Relaxed structures: WMo2Cr

In WMo2Cr, a fraction x of the Cr atoms was replaced by Mn. Every composition used one cell of 12 atoms with 3 of these sites, and the atoms and the lattice relaxed.

WMo2Cr (Imm2), relaxed in r2SCAN (our DFT code):
{"group": "Imm2", "cell": {"a": 4.361, "b": 4.366, "c": 6.173}, "sites": [["Cr", "2b", 0, 0.5, 0.25], ["Mo", "2a", 0, 0, 0.5], ["Mo", "2b", 0, 0.5, 0.75], ["W", "2a", 0, 0, 0]]}

WMo2Cr (Imm2), relaxed in PBEsol (our DFT code):
{"group": "Imm2", "cell": {"a": 4.336, "b": 4.34, "c": 6.134}, "sites": [["Cr", "2b", 0, 0.5, 0.25], ["Mo", "2a", 0, 0, 0.5], ["Mo", "2b", 0, 0.5, 0.7501], ["W", "2a", 0, 0, 0]]}

WMo2Cr (Imm2), relaxed in optPBE-vdW (VASP):
{"group": "Imm2", "cell": {"a": 4.392, "b": 4.395, "c": 6.212}, "sites": [["Cr", "2b", 0, 0.5, 0.25], ["Mo", "2a", 0, 0, 0.5], ["Mo", "2b", 0, 0.5, 0.7501], ["W", "2a", 0, 0, 0]]}

WMo2Cr (Imm2), relaxed in r2SCAN+rVV10 (our DFT code):
{"group": "Imm2", "cell": {"a": 4.351, "b": 4.356, "c": 6.159}, "sites": [["Cr", "2b", 0, 0.5, 0.75], ["Mo", "2a", 0, 0, 0.5], ["Mo", "2b", 0, 0.5, 0.25], ["W", "2a", 0, 0, 0]]}

WMo2Cr (Imm2), relaxed in HSE06 (our DFT code):
{"group": "Imm2", "cell": {"a": 4.345, "b": 4.349, "c": 6.149}, "sites": [["Cr", "2b", 0, 0.5, 0.75], ["Mo", "2a", 0, 0, 0.5], ["Mo", "2b", 0, 0.5, 0.25], ["W", "2a", 0, 0, 0]]}

W3Mo6MnCr2 (Imm2), relaxed in PBEsol (our DFT code):
{"group": "Imm2", "cell": {"a": 4.331, "b": 12.99, "c": 6.125}, "sites": [["Cr", "4d", 0, 0.333, 0.75], ["Mn", "2a", 0, 0, 0.7495], ["Mo", "2a", 0, 0, 0.2501], ["Mo", "2b", 0, 0.5, 0.5022], ["Mo", "4d", 0, 0.1673, 0.4991], ["Mo", "4d", 0, 0.3345, 0.25], ["W", "2b", 0, 0.5, 0.9996], ["W", "4d", 0, 0.1668, 0.0001]]}

W3Mo6MnCr2 (Imm2), relaxed in optPBE-vdW (VASP):
{"group": "Imm2", "cell": {"a": 4.387, "b": 13.158, "c": 6.203}, "sites": [["Cr", "4d", 0, 0.167, 0.25], ["Mn", "2b", 0, 0.5, 0.2504], ["Mo", "2a", 0, 0, 0.4976], ["Mo", "2b", 0, 0.5, 0.7499], ["Mo", "4d", 0, 0.1655, 0.7501], ["Mo", "4d", 0, 0.3326, 0.501], ["W", "2a", 0, 0, 0.0005], ["W", "4d", 0, 0.3332, 0.9998]]}

W3Mo6MnCr2 (Imm2), relaxed in r2SCAN+rVV10 (our DFT code):
{"group": "Imm2", "cell": {"a": 4.347, "b": 13.035, "c": 6.144}, "sites": [["Cr", "4d", 0, 0.1669, 0.25], ["Mn", "2b", 0, 0.5, 0.2505], ["Mo", "2a", 0, 0, 0.4979], ["Mo", "2b", 0, 0.5, 0.7499], ["Mo", "4d", 0, 0.1656, 0.75], ["Mo", "4d", 0, 0.3327, 0.5008], ["W", "2a", 0, 0, 0.0003], ["W", "4d", 0, 0.3332, 0]]}

W3Mo6MnCr2 (Imm2), relaxed in HSE06 (our DFT code):
{"group": "Imm2", "cell": {"a": 4.343, "b": 13.016, "c": 6.138}, "sites": [["Cr", "4d", 0, 0.1669, 0.25], ["Mn", "2b", 0, 0.5, 0.2506], ["Mo", "2a", 0, 0, 0.4976], ["Mo", "2b", 0, 0.5, 0.75], ["Mo", "4d", 0, 0.1658, 0.75], ["Mo", "4d", 0, 0.3326, 0.5009], ["W", "2a", 0, 0, 0.0003], ["W", "4d", 0, 0.3331, 0]]}

W3Mo6Mn2Cr (Imm2), relaxed in PBEsol (our DFT code):
{"group": "Imm2", "cell": {"a": 4.322, "b": 12.971, "c": 6.115}, "sites": [["Cr", "2b", 0, 0.5, 0.2496], ["Mn", "4d", 0, 0.1662, 0.2506], ["Mo", "2a", 0, 0, 0.5028], ["Mo", "2b", 0, 0.5, 0.7501], ["Mo", "4d", 0, 0.168, 0.7499], ["Mo", "4d", 0, 0.3344, 0.4983], ["W", "2a", 0, 0, 0.9996], ["W", "4d", 0, 0.3336, 0.0002]]}

W3Mo6Mn2Cr (Imm2), relaxed in HSE06 (our DFT code):
{"group": "Imm2", "cell": {"a": 4.334, "b": 12.996, "c": 6.132}, "sites": [["Cr", "2b", 0, 0.5, 0.2496], ["Mn", "4d", 0, 0.1663, 0.2507], ["Mo", "2a", 0, 0, 0.503], ["Mo", "2b", 0, 0.5, 0.75], ["Mo", "4d", 0, 0.1679, 0.75], ["Mo", "4d", 0, 0.3347, 0.4977], ["W", "2a", 0, 0, 0.9994], ["W", "4d", 0, 0.3339, 0.0006]]}

WMo2Mn (Imm2), relaxed in r2SCAN (our DFT code):
{"group": "Imm2", "cell": {"a": 4.339, "b": 4.34, "c": 6.141}, "sites": [["Mn", "2b", 0, 0.5, 0.75], ["Mo", "2a", 0, 0, 0.4999], ["Mo", "2b", 0, 0.5, 0.25], ["W", "2a", 0, 0, 0]]}

WMo2Mn (Imm2), relaxed in PBEsol (our DFT code):
{"group": "Imm2", "cell": {"a": 4.315, "b": 4.317, "c": 6.106}, "sites": [["Mn", "2b", 0, 0.5, 0.75], ["Mo", "2a", 0, 0, 0.5], ["Mo", "2b", 0, 0.5, 0.25], ["W", "2a", 0, 0, 0]]}

WMo2Mn (Imm2), relaxed in optPBE-vdW (VASP):
{"group": "Imm2", "cell": {"a": 4.372, "b": 4.373, "c": 6.186}, "sites": [["Mn", "2b", 0, 0.5, 0.75], ["Mo", "2a", 0, 0, 0.5], ["Mo", "2b", 0, 0.5, 0.25], ["W", "2a", 0, 0, 0]]}

WMo2Mn (Imm2), relaxed in r2SCAN+rVV10 (our DFT code):
{"group": "Imm2", "cell": {"a": 4.329, "b": 4.329, "c": 6.126}, "sites": [["Mn", "2b", 0, 0.5, 0.75], ["Mo", "2a", 0, 0, 0.4999], ["Mo", "2b", 0, 0.5, 0.25], ["W", "2a", 0, 0, 0]]}

WMo2Mn (Imm2), relaxed in HSE06 (our DFT code):
{"group": "Imm2", "cell": {"a": 4.327, "b": 4.328, "c": 6.119}, "sites": [["Mn", "2b", 0, 0.5, 0.7501], ["Mo", "2a", 0, 0, 0.4998], ["Mo", "2b", 0, 0.5, 0.2501], ["W", "2a", 0, 0, 0]]}
